Computed properties of VWCo2Ge2 (Pmn21)

This crystal was modelled from VCoGe (Pnma) by replacing 50% of the V by W in an ordered pattern.

How was it computed?
Structure relaxed by r2SCAN in our DFT code. Relaxed separately: the hybrid HSE06 (our DFT code), PBEsol (our DFT code) and the machine-learned potential MACE-MPA-0.

Computing times, on virtual CPUs of a shared AMD EPYC server
Method | k-points | One run
r2SCAN (our DFT code) | 6×9×5 | 3.3 min on 1 CPU
r2SCAN (VASP) | 6×9×5 | not given
PBEsol (our DFT code) | 6×9×5 | 1.7 min on 1 CPU
r2SCAN+rVV10 (our DFT code) | 6×9×5 | 1.7 min on 1 CPU
HSE06 (our DFT code) | 6×9×5 | 2.3 min on 8 CPUs
MACE-MPA-0 | n/a | under 1 s on 1 CPU
One run is the wall time to compute the 12-atom cell from scratch, at fixed geometry with those k-points, plus any analysis of its bands, orbitals and charges, which differs between methods.

The properties listed below are for a state with no moment on Co. HSE06 tends to make a metal's bands too wide and its moments too large, so a GGA is often nearer to measurement. The density of states is a broadened average over interpolated bands, and can be 20% or more from the value at the Fermi level itself.

Where are the atoms?
The crystal is orthorhombic (Pmn21). Its primitive cell in extended XYZ format, in Å:
12
Lattice="6.1207 0 0 0 3.604 0 0 0 6.9939" pbc="T T T"
W 3.2 0.901 4.675
W 5.981 2.703 1.178
V 2.87 2.703 2.339
V 0.19 0.901 5.836
Co 3.963 0.901 0.398
Co 2.183 2.703 6.574
Co 5.218 2.703 3.895
Co 0.877 0.901 3.077
Ge 4.686 0.901 2.589
Ge 1.347 2.703 4.406
Ge 4.495 2.703 6.086
Ge 1.713 0.901 0.909

What does the calculation predict?
Formation energy (eV/atom): r2SCAN gives −0.088, HSE06 gives 0.014, PBEsol gives −0.237, MACE-MPA-0 gives −0.173
Volume per atom (Å³): r2SCAN gives 12.86, HSE06 gives 12.72, PBEsol gives 12.73, MACE-MPA-0 gives 13.05
Bulk modulus (GPa): MACE-MPA-0 gives 220
Density of states within 0.4 eV of E_F (states/eV per atom): r2SCAN gives 0.69, HSE06 gives 0.34, PBEsol gives 0.82

It has no band gap in r2SCAN, and the states at the Fermi level are mainly Co d and V d. It has none in HSE06 either.

What is known of its stability?
At 0 K, MACE-MPA-0 finds no imaginary vibration in a supercell of 48 atoms. Its r2SCAN energy of mixing from VCoGe and WCoGe in the Pnma structure is −8 meV/atom.